Relaxed structures: Ag5SbS4

In Ag5SbS4, a fraction x of the Sb atoms was replaced by P. Every composition used one cell of 20 atoms with 2 of these sites, and the atoms and the lattice relaxed.

Ag10SbPS8 (Cm), relaxed in PBEsol:
{"group": "Cm", "cell": {"a": 12.036, "b": 7.551, "c": 8.625, "beta": 91.11}, "sites": [["Ag", "2a", 0.1346, 0, 0.8233], ["Ag", "2a", 0.3348, 0.5, 0.3658], ["Ag", "4b", 0.0644, 0.1952, 0.1752], ["Ag", "4b", 0.1265, 0.3141, 0.4858], ["Ag", "4b", 0.3754, 0.1867, 0.9847], ["Ag", "4b", 0.4389, 0.3051, 0.6625], ["P", "2a", 0.3355, 0, 0.3729], ["S", "2a", 0.008, 0.5, 0.297], ["S", "2a", 0.029, 0, 0.4681], ["S", "2a", 0.4709, 0.5, 0.9821], ["S", "2a", 0.4829, 0, 0.7936], ["S", "4b", 0.2357, 0.2644, 0.7286], ["S", "4b", 0.2741, 0.2172, 0.2345], ["Sb", "2a", 0.1743, 0.5, 0.9033]]}

Ag5PS4 (Cmc21), relaxed in r2SCAN:
{"group": "Cmc2_1", "cell": {"a": 7.552, "b": 11.973, "c": 9.025}, "sites": [["Ag", "4a", 0, 0.1516, 0.8418], ["Ag", "8b", 0.1893, 0.3715, 0.9836], ["Ag", "8b", 0.1955, 0.058, 0.1773], ["P", "4a", 0, 0.3341, 0.3631], ["S", "4a", 0, 0.0251, 0.4831], ["S", "4a", 0, 0.491, 0.7977], ["S", "8b", 0.2155, 0.2728, 0.2335]]}
